Relaxed structures: Zr6FeSi2

In Zr6FeSi2, one Si atom in 6 was replaced by Zn, In or Pb. All runs used one cell of 27 atoms, in which the atoms and the lattice relaxed.

Zr6FeSi2 (P31m), relaxed in r2SCAN+SOC:
{"group": "P31m", "cell": {"a": 7.529, "c": 3.516}, "sites": [["Fe", "1a", 0, 0, 0.9999], ["Si", "2b", "1/3", "2/3", 0.4999], ["Zr", "3c", 0, 0.2489, 0.5001], ["Zr", "3c", 0, 0.5874, 0]]}

Zr6FeSi2 (P31m), relaxed in HSE06:
{"group": "P31m", "cell": {"a": 7.628, "c": 3.4}, "sites": [["Fe", "1a", 0, 0, 0], ["Si", "2b", "1/3", "2/3", 0.4998], ["Zr", "3c", 0, 0.4106, 0.0001], ["Zr", "3c", 0, 0.751, 0.5]]}

Zn substituting for Si in Zr6FeSi2 (P31m), 1 in 6, relaxed in r2SCAN:
{"group": "R3", "cell": {"a": 13.109, "c": 10.486}, "sites": [["Fe", "9b", 0.001, 0.3311, 0.9999], ["Si", "3a", 0, 0, 0.4913], ["Si", "3a", 0, 0, 0.8406], ["Si", "9b", 0.0011, 0.6675, 0.5], ["Zn", "3a", 0, 0, 0.1688], ["Zr", "9b", 0.0811, 0.4984, 0.8356], ["Zr", "9b", 0.0816, 0.2485, 0.8333], ["Zr", "9b", 0.082, 0.2491, 0.4978], ["Zr", "9b", 0.1911, 0.7279, 0.0015], ["Zr", "9b", 0.1921, 0.7272, 0.6651], ["Zr", "9b", 0.1943, 0.1374, 0.6665]]}

Zn substituting for Si in Zr6FeSi2 (P31m), 1 in 6, relaxed in PBEsol:
{"group": "R3", "cell": {"a": 12.972, "c": 10.369}, "sites": [["Fe", "9b", 0.0008, 0.3323, 0.3333], ["Si", "3a", 0, 0, 0.1732], ["Si", "3a", 0, 0, 0.8265], ["Si", "9b", 0.0007, 0.6672, 0.8334], ["Zn", "3a", 0, 0, 0.5008], ["Zr", "9b", 0.0821, 0.4997, 0.168], ["Zr", "9b", 0.0822, 0.2485, 0.1673], ["Zr", "9b", 0.0824, 0.2487, 0.8313], ["Zr", "9b", 0.1917, 0.7275, 0.3348], ["Zr", "9b", 0.1921, 0.727, 0.9982], ["Zr", "9b", 0.1944, 0.1375, 0.0002]]}

Zn substituting for Si in Zr6FeSi2 (P31m), 1 in 6, relaxed in HSE06:
{"group": "R3", "cell": {"a": 13.352, "c": 10.06}, "sites": [["Fe", "9b", 0.0003, 0.3357, 0.6667], ["Si", "3a", 0, 0, 0.1766], ["Si", "3a", 0, 0, 0.8229], ["Si", "9b", 0.0002, 0.6648, 0.4998], ["Zn", "3a", 0, 0, 0.5008], ["Zr", "9b", 0.0791, 0.4961, 0.1673], ["Zr", "9b", 0.0814, 0.248, 0.1695], ["Zr", "9b", 0.0826, 0.2488, 0.8301], ["Zr", "9b", 0.1931, 0.1347, 0.9993], ["Zr", "9b", 0.1935, 0.7293, 0.0005], ["Zr", "9b", 0.1935, 0.7288, 0.3334]]}

In substituting for Si in Zr6FeSi2 (P31m), 1 in 6, relaxed in r2SCAN:
{"group": "R3", "cell": {"a": 13.215, "c": 10.479}, "sites": [["Fe", "9b", 0.0068, 0.3366, 0.9999], ["In", "3a", 0, 0, 0.5009], ["Si", "3a", 0, 0, 0.1739], ["Si", "3a", 0, 0, 0.8251], ["Si", "9b", 0.0012, 0.6671, 0.8335], ["Zr", "9b", 0.0768, 0.4949, 0.1699], ["Zr", "9b", 0.0815, 0.248, 0.1678], ["Zr", "9b", 0.0821, 0.2491, 0.829], ["Zr", "9b", 0.1885, 0.7285, 0.3383], ["Zr", "9b", 0.1896, 0.7293, 0.9962], ["Zr", "9b", 0.1931, 0.1369, 0.9987]]}

In substituting for Si in Zr6FeSi2 (P31m), 1 in 6, relaxed in PBEsol:
{"group": "R3", "cell": {"a": 13.079, "c": 10.355}, "sites": [["Fe", "9b", 0.0033, 0.3349, 0.6667], ["In", "3a", 0, 0, 0.1662], ["Si", "3a", 0, 0, 0.4933], ["Si", "3a", 0, 0, 0.8402], ["Si", "9b", 0, 0.6672, 0.8334], ["Zr", "9b", 0.0775, 0.4961, 0.8356], ["Zr", "9b", 0.0818, 0.2479, 0.8345], ["Zr", "9b", 0.0829, 0.2486, 0.4968], ["Zr", "9b", 0.1894, 0.7284, 0.0043], ["Zr", "9b", 0.1895, 0.7286, 0.6624], ["Zr", "9b", 0.1934, 0.1373, 0.6664]]}

In substituting for Si in Zr6FeSi2 (P31m), 1 in 6, relaxed in HSE06 (doubtful: the cells may differ in a second way, such as a distortion that only some of them made, so their differences needn't come from the stated change):
{"group": "R3", "cell": {"a": 12.944, "c": 10.987}, "sites": [["Fe", "9b", 0.0025, 0.3696, 0.3361], ["In", "3a", 0, 0, 0.1669], ["Si", "3a", 0, 0, 0.4892], ["Si", "3a", 0, 0, 0.8387], ["Si", "9b", 0, 0.6683, 0.5013], ["Zr", "9b", 0.0748, 0.4906, 0.8332], ["Zr", "9b", 0.079, 0.2524, 0.4797], ["Zr", "9b", 0.0807, 0.2475, 0.8511], ["Zr", "9b", 0.1848, 0.1355, 0.6593], ["Zr", "9b", 0.1865, 0.7238, 0.0065], ["Zr", "9b", 0.1878, 0.7347, 0.6677]]}

Pb substituting for Si in Zr6FeSi2 (P31m), 1 in 6, relaxed in r2SCAN:
{"group": "R3", "cell": {"a": 13.205, "c": 10.538}, "sites": [["Fe", "9b", 0.0077, 0.3374, 0.9999], ["Pb", "3a", 0, 0, 0.4997], ["Si", "3a", 0, 0, 0.169], ["Si", "3a", 0, 0, 0.8302], ["Si", "9b", 0.0002, 0.666, 0.8336], ["Zr", "9b", 0.0759, 0.4943, 0.1706], ["Zr", "9b", 0.0819, 0.2489, 0.167], ["Zr", "9b", 0.0822, 0.2496, 0.8293], ["Zr", "9b", 0.1889, 0.7282, 0.3406], ["Zr", "9b", 0.1897, 0.729, 0.9942], ["Zr", "9b", 0.1941, 0.1376, 0.9986]]}

Pb substituting for Si in Zr6FeSi2 (P31m), 1 in 6, relaxed in PBEsol:
{"group": "R3", "cell": {"a": 13.076, "c": 10.401}, "sites": [["Fe", "9b", 0.0035, 0.3349, 0.6667], ["Pb", "3a", 0, 0, 0.1657], ["Si", "3a", 0, 0, 0.4977], ["Si", "3a", 0, 0, 0.8359], ["Si", "9b", 0.001, 0.6673, 0.8334], ["Zr", "9b", 0.0765, 0.4953, 0.8357], ["Zr", "9b", 0.0821, 0.2486, 0.8339], ["Zr", "9b", 0.0832, 0.2491, 0.4972], ["Zr", "9b", 0.1895, 0.7282, 0.6605], ["Zr", "9b", 0.1896, 0.7279, 0.0064], ["Zr", "9b", 0.1943, 0.138, 0.6663]]}

Pb substituting for Si in Zr6FeSi2 (P31m), 1 in 6, relaxed in r2SCAN+SOC:
{"group": "R3", "cell": {"a": 13.194, "c": 10.553}, "sites": [["Fe", "9b", 0.0075, 0.3373, 0.6666], ["Pb", "3a", 0, 0, 0.1663], ["Si", "3a", 0, 0, 0.4973], ["Si", "3a", 0, 0, 0.8353], ["Si", "9b", 0.0001, 0.666, 0.5002], ["Zr", "9b", 0.0762, 0.4944, 0.8371], ["Zr", "9b", 0.082, 0.249, 0.8337], ["Zr", "9b", 0.0822, 0.2496, 0.4961], ["Zr", "9b", 0.1892, 0.7281, 0.0072], ["Zr", "9b", 0.1899, 0.7289, 0.6609], ["Zr", "9b", 0.1942, 0.1376, 0.6653]]}

Pb substituting for Si in Zr6FeSi2 (P31m), 1 in 6, relaxed in HSE06 (doubtful: the cells may differ in a second way, such as a distortion that only some of them made, so their differences needn't come from the stated change):
{"group": "R3", "cell": {"a": 12.917, "c": 11.076}, "sites": [["Fe", "9b", 0.0348, 0.3334, 0.6698], ["Pb", "3a", 0, 0, 0.1657], ["Si", "3a", 0, 0, 0.4914], ["Si", "3a", 0, 0, 0.8356], ["Si", "9b", 0.0017, 0.6674, 0.1678], ["Zr", "9b", 0.0738, 0.4894, 0.8339], ["Zr", "9b", 0.0793, 0.2524, 0.4813], ["Zr", "9b", 0.0806, 0.2478, 0.8495], ["Zr", "9b", 0.1858, 0.136, 0.6596], ["Zr", "9b", 0.1872, 0.7239, 0.0069], ["Zr", "9b", 0.1885, 0.7343, 0.6668]]}
